Tetragonal Ba4PbZr5O15 from first principles

Ba4PbZr5O15 was built from Ba4PbTi5O15 (P4/mmm) by replacing Ti by Zr.

The geometry is from r2SCAN (VASP, 520 eV cutoff) under symmetry constraints. Single-point runs followed with mBJ (VASP). Values from PBE (VASP) follow a separate relaxation.

Computing times, on virtual CPUs of a shared server
Method | k-points | One run
r2SCAN (VASP) | 5×5×1 | 5.2 min on 4 CPUs
PBE (VASP) | 5×5×1 | 5.3 min on 2 CPUs
mBJ (VASP) | 5×5×1 | 8.2 min on 2 CPUs
One run is the wall time to compute the 25-atom cell from scratch, at fixed geometry with those k-points, plus any analysis of its bands, orbitals and charges, which differs between methods.

A machine-learned potential finds that this structure, once disturbed, distorts and gains at least 7 meV per atom. Spin-orbit coupling is left out of the properties listed below, though the crystal holds Pb.

The crystal is tetragonal, P4/mmm (No. 123), with a = 4.198 Å, c = 20.982 Å. Its sites are O 4i (0, 1/2, 0.0988), 4i (0, 1/2, 0.2993), 2e (0, 1/2, 1/2), 1c (1/2, 1/2, 0), 2h (1/2, 1/2, 0.1990), 2h (1/2, 1/2, 0.3997); Zr 2h (1/2, 1/2, 0.0985), 2h (1/2, 1/2, 0.2993), 1d (1/2, 1/2, 1/2); Ba 2g (0, 0, 0.1989), 2g (0, 0, 0.3997); Pb 1a (0, 0, 0). Zr has 6 O at 2.07 to 2.11 Å.

At 0 K, the machine-learned potential MACE-MPA-0 finds it unstable, with imaginary vibration at the zone centre (down to 93i cm⁻¹).

Method | Band gap (eV) | Formation energy (eV/atom) | Volume per atom (Å³) | Harmonic-mean electron mass (m_e)
r2SCAN | 3.76 | −3.464 | 14.79 | n/a
mBJ | 4.16 | n/a | n/a | 0.652
PBE | 3.21 | −3.148 | 15.03 | n/a

In r2SCAN the gap is indirect; the valence edge is mainly O p; the conduction edge is mainly Zr d.